Crystal record: H2CdF4 (C2/m)

H2CdF4 was modelled from H2HgF4 (C2/m) by replacing Hg by Cd.

Quantum ESPRESSO relaxed the cell in rev-vdW-DF2, with GBRV 1.5 ultrasoft PBE pseudopotentials, cutoffs of 45 Ry for the orbitals and 360 Ry for the density, and Gaussian smearing of 0.02 eV. That geometry also served for the hybrid HSE06+D3(BJ) (VASP) and r2SCAN-L (VASP).

Computing times, on virtual CPUs of a shared Intel Xeon server
Method | k-points | One run
rev-vdW-DF2 (Quantum ESPRESSO) | 6×6×7 | 3.5 min on 2 CPUs
r2SCAN-L (VASP) | 6×6×7 | not given
r2SCAN+D3(BJ) (VASP) | 6×6×7 | not given
SCAN0 (VASP) | 4×4×4 | not given
HSE06+D3(BJ) (VASP) | 4×4×5 | not given
RPA@r2SCAN (VASP) | n/a | not given
HSE06+BSE (VASP) | 7×7×7 | not given
One run is the wall time to compute the 7-atom cell from scratch, at fixed geometry with those k-points, plus any analysis of its bands, orbitals and charges, which differs between methods. Semilocal runs correct the energies, forces and stresses of HSE06+D3(BJ) (VASP) for a coarse k-mesh, and a single run's time leaves them out. The time of a method with +BSE in its name includes its semilocal bands and screening, but not the run whose gap it borrows. The RPA's time for a cell covers about twenty starts of its program, on the primitive cell and several k-meshes, which count as one run.

The cell's proportions changed by 32% as it relaxed. r2SCAN-L is an orbital-free form of r2SCAN, which takes the density's Laplacian in place of the kinetic energy density. r2SCAN-L typically makes a semiconductor's gap 0.8 eV too narrow. The HSE06+D3(BJ) k-mesh is coarse, which can put its gap about 0.05 eV off.

Property | Method and value
Band gap (eV) | rev-vdW-DF2 gives 4.11, HSE06+D3(BJ) gives 6.54, r2SCAN-L gives 4.53
Formation energy (eV/atom) | rev-vdW-DF2 gives −1.849
Volume per atom (Å³) | rev-vdW-DF2 gives 10.88
Harmonic-mean electron mass (m_e) | r2SCAN-L gives 0.510
Harmonic-mean hole mass (m_e) | r2SCAN-L gives 2.91

In rev-vdW-DF2 the gap is indirect; the valence edge is mainly F p; the conduction edge is mainly Cd s. Local-orbital LDA in the program SIESTA has no result, as it relaxes the parent to another structure. The machine-learned potential SevenNet-0+D3(BJ) has no result, as it relaxes the parent to another structure. Excitons were added by the Bethe-Salpeter equation (HSE06+BSE, in VASP), on PBEsol bands moved rigidly to the gap of HSE06+D3(BJ). In tests, such excitons' binding energies lay up to 35% above those of published calculations. The ions are held still. In a polar crystal their screening weakens the real binding, at times severalfold if it is well under 1 eV. The equation's k-mesh and limited bands can put its refractive index 5% off, or 10% near the absorption edge. HSE06's gap is often 1 to 3 eV too narrow in a wide-gap crystal, and about 1 eV in a thin film, which puts the excitons too low by as much, and an index up to 15% too high. In HSE06+BSE, the lowest direct exciton's binding energy is 1.21 eV and the mean refractive index at 589 nm is 1.53. The binding energy counts from the smallest direct gap, and that exciton is dark or weak.

r2SCAN+D3(BJ) in the program VASP relaxes the crystal into a higher symmetry, or very nearly so. The RPA's numerical error is about 5 meV per atom in a crystal with a clear gap and 15 in one without, or at times three times that, so it doesn't resolve smaller differences. In RPA@r2SCAN (VASP), at the rev-vdW-DF2 geometry and so with some strain energy, this crystal's formation energy from the elements is −1.871 eV/atom.

The crystal is monoclinic (C2/m). Its primitive cell in JSON:
{"lattice_angstrom": [[5.1209, -1.978, -0.4214], [5.1209, 1.978, -0.4214], [-0.9558, 0.0, 3.8368]], "species": ["H", "H", "F", "F", "F", "F", "Cd"], "fractional": [[0.2504, 0.2504, 0.7441], [0.7496, 0.7496, 0.2559], [0.133, 0.133, 0.6151], [0.867, 0.867, 0.3849], [0.3672, 0.3672, 0.8836], [0.6328, 0.6328, 0.1164], [0.0, 0.0, 0.0]]}

Cd has 8 F at 2.35 to 2.38 Å.